Y2Sc2GeBiTe2 (P2/m)

This crystal was derived from Sc4GeBiTe2 (P2/m) by replacing 50% of the Sc by Y in an ordered pattern.

Method
Structure relaxed by r2SCAN in a DFT program. Relaxed separately: the hybrid HSE06 and PBEsol.

Computing times, on virtual CPUs of a shared AMD EPYC server
Method | k-points | One run
r2SCAN | 6×10×6 | 3 min on 1 CPU
PBEsol | 6×10×6 | 1.8 min on 1 CPU
r2SCAN+SOC | 6×10×6 | 79 s on 6 CPUs
HSE06 | 5×8×5 | 46 s on 8 CPUs
One run is the wall time to compute the 8-atom cell from scratch, at fixed geometry with those k-points, plus any analysis of its bands, orbitals and charges, which differs between methods.

HSE06 tends to make a metal's bands too wide and its moments too large, so a GGA is often nearer to measurement. The density of states is a broadened average over interpolated bands, and can be 20% or more from the value at the Fermi level itself.

Structure
The crystal is monoclinic (P2/m). Its primitive cell in JSON:
{"lattice_angstrom": [[7.3712, 0.0, 0.0499], [0.0, 4.2448, 0.0], [-2.3818, 0.0, 6.9701]], "species": ["Y", "Y", "Sc", "Sc", "Ge", "Te", "Te", "Bi"], "fractional": [[0.2383, 0.0, 0.7595], [0.7617, 0.0, 0.2405], [0.2136, 0.5, 0.2185], [0.7864, 0.5, 0.7815], [0.0, 0.0, 0.0], [0.5, 0.5, 0.0], [0.5, 0.0, 0.5], [0.0, 0.5, 0.5]]}

Properties
Property | r2SCAN | HSE06 | PBEsol
Formation energy (eV/atom) | −1.245 | −1.233 | −1.089
Volume per atom (Å³) | 27.32 | 27.04 | 26.21
Bulk modulus (GPa) | 63 | 64 | 66
Density of states within 0.4 eV of E_F (states/eV per atom) | 0.35 | 0.29 | 0.35
Shear modulus (GPa) | 40 | 40 | 39
Debye temperature from elasticity (K) | 280 | 280 | 274

It has no band gap in r2SCAN, and the states at the Fermi level are mainly Sc d and Y d. It has none in HSE06 either.

Stability
At 0 K, PBEsol finds no imaginary vibration at the zone centre. Its r2SCAN energy of mixing from Sc4GeBiTe2 and Y4GeBiTe2 in the P2/m structure is +40 meV/atom.